Relaxed structures: Hf2Ti2SnS10

Sheets with different numbers of layers were taken from layered Hf2Ti2SnS10, stacked as in the bulk. Each sheet stands free in vacuum, and its atoms and in-plane lattice relaxed.

Hf2Ti2SnS10 (C2/m), relaxed in rVV10:
{"group": "C2/m", "cell": {"a": 22.159, "b": 3.597, "c": 8.534, "beta": 105.61}, "sites": [["Hf", "4i", 0.1966, 0, 0.595], ["S", "4i", 0.0113, 0.5, 0.2212], ["S", "4i", 0.0833, 0, 0.5975], ["S", "4i", 0.1211, 0, 0.0109], ["S", "4i", 0.183, 0.5, 0.378], ["S", "4i", 0.2164, 0.5, 0.818], ["Sn", "2a", 0, 0, 0], ["Ti", "4i", 0.1071, 0.5, 0.8095]]}

A sheet of Hf2Ti2SnS10 (C2/m), 1 layer, relaxed in r2SCAN+D3(BJ):
15
Lattice="3.5578 0 0 -1.7789 15.4848 0 0 0 15.969" pbc="T T F"
S 1.779 7.211 6.531
S 0 10.341 6.495
S 1.779 13.352 6.488
S 1.779 1.149 6.609
S 0 4.015 6.692
Ti 0 12.346 7.803
Sn 0 0 7.985
Hf 0 6.156 7.971
Hf 1.779 9.329 7.998
Ti 1.779 3.139 8.166
S 1.779 11.47 9.278
S 0 8.273 9.438
S 0 14.336 9.36
S 0 2.132 9.481
S 1.779 5.144 9.474

A sheet of Hf2Ti2SnS10 (C2/m), 1 layer, relaxed in rVV10:
15
Lattice="3.5969 0 0 -1.7985 15.6847 0 0 0 15.969" pbc="T T F"
S 1.798 13.507 6.427
S 1.798 7.298 6.516
S 0 10.443 6.455
S 1.798 1.209 6.615
S 0 4.06 6.719
Ti 0 12.483 7.722
Sn 0 0 7.985
Hf 0 6.234 7.964
Hf 1.798 9.451 8.005
Ti 1.798 3.202 8.247
S 1.798 11.625 9.25
S 0 14.476 9.354
S 0 2.178 9.542
S 1.798 5.242 9.514
S 0 8.387 9.453

A sheet of Hf2Ti2SnS10 (C2/m), 2 layers, relaxed in r2SCAN+D3(BJ):
30
Lattice="3.5557 0 0 -1.7779 15.4766 0 0 0 21.7725" pbc="T T F"
S 1.778 7.229 6.484
S 0 10.358 6.499
S 1.778 13.336 6.514
S 1.778 1.13 6.591
S 0 4.013 6.633
Ti 0 12.339 7.848
Hf 0 6.157 7.909
Hf 1.778 9.324 7.983
Sn 1.778 15.471 7.975
Ti 1.778 3.145 8.113
S 1.778 11.446 9.303
S 0 2.153 9.435
S 1.778 5.148 9.412
S 0 8.251 9.405
S 0 14.341 9.375
S 1.778 7.159 12.338
S 1.778 1.061 12.368
S 0 4.164 12.36
S 0 10.447 12.397
S 1.778 13.342 12.47
Ti 0 6.166 13.659
Sn 1.778 9.317 13.797
Hf 1.778 15.464 13.789
Hf 1.778 3.155 13.863
Ti 0 12.449 13.924
S 1.778 5.298 15.14
S 0 8.181 15.182
S 0 2.082 15.289
S 1.778 11.452 15.258
S 0 14.43 15.274

A sheet of Hf2Ti2SnS10 (C2/m), 2 layers, relaxed in rVV10:
30
Lattice="3.5978 0 0 -1.7989 15.6886 0 0 0 21.7725" pbc="T T F"
S 1.799 7.333 6.468
S 0 10.476 6.481
S 1.799 13.496 6.486
S 1.799 1.174 6.598
S 0 4.065 6.639
Ti 0 12.485 7.805
Hf 0 6.239 7.891
Hf 1.799 9.451 8.005
Sn 1.799 15.68 7.992
Ti 1.799 3.209 8.167
S 1.799 11.601 9.309
S 1.799 5.244 9.436
S 0 8.36 9.428
S 0 14.5 9.399
S 0 2.212 9.484
S 1.799 1.079 12.345
S 0 4.195 12.336
S 1.799 7.228 12.289
S 0 10.628 12.373
S 1.799 13.526 12.464
Ti 0 6.23 13.606
Sn 1.799 9.448 13.781
Hf 1.799 15.676 13.768
Hf 1.799 3.2 13.881
Ti 0 12.643 13.967
S 1.799 5.374 15.133
S 0 8.265 15.174
S 0 2.106 15.305
S 1.799 11.632 15.286
S 0 14.651 15.291
